Relaxed structures: V6W5Mo

Films of V6W5Mo with (001) faces were cut to different thicknesses. Each has the bulk's composition, and bare surfaces. Indices refer to the conventional cell of the ordered crystal (Immm). On the cubic axes of the simpler crystal in which Mo and W aren't told apart, (001) is of the type {110}. The in-plane lattice was held at the bulk's, and all atoms relaxed.

V6W5Mo (Immm), relaxed in PBEsol:
{"group": "Immm", "cell": {"a": 4.313, "b": 6.097, "c": 12.897}, "sites": [["Mo", "2c", 0, 0, 0.5], ["V", "4g", 0, 0.2512, 0], ["V", "8l", 0, 0.2494, 0.3338], ["W", "2b", 0, 0.5, 0.5], ["W", "4i", 0, 0, 0.1664], ["W", "4j", 0, 0.5, 0.1674]]}

The (001) surface of V6W5Mo (Immm), 6.4 Å film, relaxed in r2SCAN:
12
Lattice="6.1318 0 0 0 4.3406 0 0 0 17.3179" pbc="T T F"
W 0 2.17 6.512
W 3.066 2.17 6.532
V 1.528 0 6.554
V 4.604 0 6.554
Mo 0 0 8.659
W 3.066 0 8.659
V 1.525 2.17 8.659
V 4.606 2.17 8.659
V 1.528 0 10.764
V 4.604 0 10.764
W 0 2.17 10.806
W 3.066 2.17 10.786

The (001) surface of V6W5Mo (Immm), 6.4 Å film, relaxed in PBEsol:
12
Lattice="6.0974 0 0 0 4.3131 0 0 0 17.3179" pbc="T T F"
W 0 2.157 6.526
W 3.049 2.157 6.543
V 1.519 0 6.571
V 4.579 0 6.571
Mo 0 0 8.659
W 3.049 0 8.659
V 1.517 2.157 8.659
V 4.58 2.157 8.659
V 1.519 0 10.747
V 4.579 0 10.747
W 0 2.157 10.792
W 3.049 2.157 10.775

The (001) surface of V6W5Mo (Immm), 12.9 Å film, relaxed in r2SCAN:
24
Lattice="6.1318 0 0 0 4.3406 0 0 0 23.766" pbc="T T F"
W 0 2.17 6.495
W 3.066 2.17 6.518
V 1.528 0 6.558
V 4.604 0 6.558
Mo 0 0 8.622
W 3.066 0 8.627
V 1.526 2.17 8.63
V 4.606 2.17 8.63
V 1.53 0 10.799
V 4.602 0 10.799
W 0 2.17 10.811
W 3.066 2.17 10.799
W 0 0 12.967
W 3.066 0 12.955
V 1.536 2.17 12.967
V 4.596 2.17 12.967
V 1.54 0 15.136
V 4.591 0 15.136
W 0 2.17 15.139
Mo 3.066 2.17 15.144
W 0 0 17.248
V 1.538 2.17 17.208
V 4.594 2.17 17.208
W 3.066 0 17.271

The (001) surface of V6W5Mo (Immm), 12.9 Å film, relaxed in PBEsol:
24
Lattice="6.0974 0 0 0 4.3131 0 0 0 23.766" pbc="T T F"
W 0 2.157 6.527
W 3.049 2.157 6.546
V 1.519 0 6.589
V 4.579 0 6.589
Mo 0 0 8.641
W 3.049 0 8.646
V 1.517 2.157 8.648
V 4.58 2.157 8.648
V 1.521 0 10.805
V 4.576 0 10.805
W 0 2.157 10.816
W 3.049 2.157 10.805
W 0 0 12.961
W 3.049 0 12.95
V 1.527 2.157 12.961
V 4.57 2.157 12.961
V 1.531 0 15.118
V 4.566 0 15.118
W 0 2.157 15.12
Mo 3.049 2.157 15.125
W 0 0 17.22
W 3.049 0 17.239
V 1.53 2.157 17.177
V 4.567 2.157 17.177

The (001) surface of V6W5Mo (Immm), 19.3 Å film, relaxed in r2SCAN:
36
Lattice="6.1318 0 0 0 4.3406 0 0 0 30.2141" pbc="T T F"
V 1.528 0 6.535
V 4.604 0 6.535
W 0 2.17 6.471
W 3.066 2.17 6.493
Mo 0 0 8.602
W 3.066 0 8.606
V 1.526 2.17 8.606
V 4.606 2.17 8.606
V 1.53 0 10.776
V 4.602 0 10.776
W 0 2.17 10.789
W 3.066 2.17 10.775
W 0 0 12.945
W 3.066 0 12.93
V 1.536 2.17 12.947
V 4.595 2.17 12.947
V 1.539 0 15.107
V 4.593 0 15.107
W 0 2.17 15.107
Mo 3.066 2.17 15.107
W 0 0 17.269
W 3.066 0 17.284
V 1.536 2.17 17.267
V 4.595 2.17 17.267
V 1.53 0 19.439
V 4.602 0 19.439
W 0 2.17 19.426
W 3.066 2.17 19.439
Mo 0 0 21.612
W 3.066 0 21.608
V 1.526 2.17 21.609
V 4.606 2.17 21.609
V 1.528 0 23.679
V 4.604 0 23.679
W 0 2.17 23.743
W 3.066 2.17 23.721

The (001) surface of V6W5Mo (Immm), 19.3 Å film, relaxed in PBEsol:
36
Lattice="6.0974 0 0 0 4.3131 0 0 0 30.2141" pbc="T T F"
W 0 2.157 6.527
W 3.049 2.157 6.544
V 1.519 0 6.59
V 4.579 0 6.59
Mo 0 0 8.641
W 3.049 0 8.646
V 1.517 2.157 8.645
V 4.58 2.157 8.645
V 1.521 0 10.802
V 4.576 0 10.802
W 0 2.157 10.811
W 3.049 2.157 10.799
W 3.049 0 12.945
W 0 0 12.957
V 1.528 2.157 12.959
V 4.57 2.157 12.959
V 1.53 0 15.107
V 4.567 0 15.107
W 0 2.157 15.107
Mo 3.049 2.157 15.107
W 0 0 17.257
W 3.049 0 17.269
V 1.528 2.157 17.255
V 4.57 2.157 17.255
V 1.521 0 19.413
V 4.576 0 19.413
W 0 2.157 19.403
W 3.049 2.157 19.415
Mo 0 0 21.573
W 3.049 0 21.568
V 1.517 2.157 21.57
V 4.58 2.157 21.57
V 1.519 0 23.624
V 4.579 0 23.624
W 0 2.157 23.687
W 3.049 2.157 23.67
